Relaxed structures: SbOF

The crystal structure of SbOF was changed from Pnma to Pna21 or P21/c. The composition was held, and the atoms and the lattice relaxed within each structure's symmetry.

SbOF (Pnma), relaxed in PBEsol+D3 (SIESTA):
{"group": "Pnma", "cell": {"a": 8.467, "b": 4.154, "c": 5.33}, "sites": [["F", "4c", 0.2104, 0.75, 0.5583], ["O", "4c", 0.0593, 0.75, 0.0951], ["Sb", "4c", 0.0705, 0.25, 0.2318]]}

SbOF (Pna21), relaxed in PBE+D3(BJ) (VASP) (doubtful):
{"group": "Pna2_1", "cell": {"a": 6.011, "b": 7.603, "c": 4.442}, "sites": [["F", "4a", 0.091, 0.2757, 0.6698], ["O", "4a", 0.1133, 0.916, 0.7236], ["Sb", "4a", 0.1974, 0.0819, 0.3929]]}

SbOF (P21/c), relaxed in PBE+D3(BJ) (VASP) (doubtful):
{"group": "P2_1/c", "cell": {"a": 5.559, "b": 6.378, "c": 5.326, "beta": 95.98}, "sites": [["F", "4e", 0.1014, 0.6874, 0.5338], ["O", "4e", 0.4212, 0.1492, 0.1366], ["Sb", "4e", 0.2668, 0.0291, 0.8011]]}

SbOF (P21/c), relaxed in PBEsol+D3 (SIESTA):
{"group": "P2_1/c", "cell": {"a": 5.404, "b": 6.472, "c": 5.039, "beta": 93.98}, "sites": [["F", "4e", 0.0867, 0.6881, 0.5427], ["O", "4e", 0.4073, 0.1443, 0.1488], ["Sb", "4e", 0.2623, 0.0381, 0.7794]]}
